Relaxed structures: W2Se3Te

Biaxial strain was applied to W2Se3Te in the (0001) plane. Positive strain is tensile. The atoms and the rest of the lattice relaxed, so that the only stress is the imposed one.

W2Se3Te (P3m1), -1% biaxial strain in the (0001) plane, relaxed in PBE+D3(BJ) (VASP):
{"group": "P3m1", "cell": {"a": 3.3, "c": 13.08}, "sites": [["Se", "1a", 0, 0, 0.3878], ["Se", "1c", "2/3", "1/3", 0.6177], ["Se", "1c", "2/3", "1/3", 0.8745], ["Te", "1a", 0, 0, 0.1134], ["W", "1a", 0, 0, 0.7462], ["W", "1c", "2/3", "1/3", 0.2604]]}

W2Se3Te (P3m1), +1% biaxial strain in the (0001) plane, relaxed in PBE+D3(BJ) (VASP):
{"group": "P3m1", "cell": {"a": 3.367, "c": 12.976}, "sites": [["Se", "1a", 0, 0, 0.3868], ["Se", "1c", "2/3", "1/3", 0.6185], ["Se", "1c", "2/3", "1/3", 0.8737], ["Te", "1a", 0, 0, 0.1144], ["W", "1a", 0, 0, 0.7462], ["W", "1c", "2/3", "1/3", 0.2604]]}

W2Se3Te (P3m1), +2% biaxial strain in the (0001) plane, relaxed in PBE+D3(BJ) (VASP):
{"group": "P3m1", "cell": {"a": 3.4, "c": 12.926}, "sites": [["Se", "1a", 0, 0, 0.3863], ["Se", "1c", "2/3", "1/3", 0.6189], ["Se", "1c", "2/3", "1/3", 0.8732], ["Te", "1a", 0, 0, 0.115], ["W", "1a", 0, 0, 0.7462], ["W", "1c", "2/3", "1/3", 0.2604]]}

W2Se3Te (P3m1), +2% biaxial strain in the (0001) plane, other dimensions held, relaxed in PBE+D3(BJ) (VASP):
{"group": "P3m1", "cell": {"a": 3.4, "c": 13.028}, "sites": [["Se", "1a", 0, 0, 0.3854], ["Se", "1c", "2/3", "1/3", 0.6199], ["Se", "1c", "2/3", "1/3", 0.8724], ["Te", "1a", 0, 0, 0.1158], ["W", "1a", 0, 0, 0.7462], ["W", "1c", "2/3", "1/3", 0.2603]]}
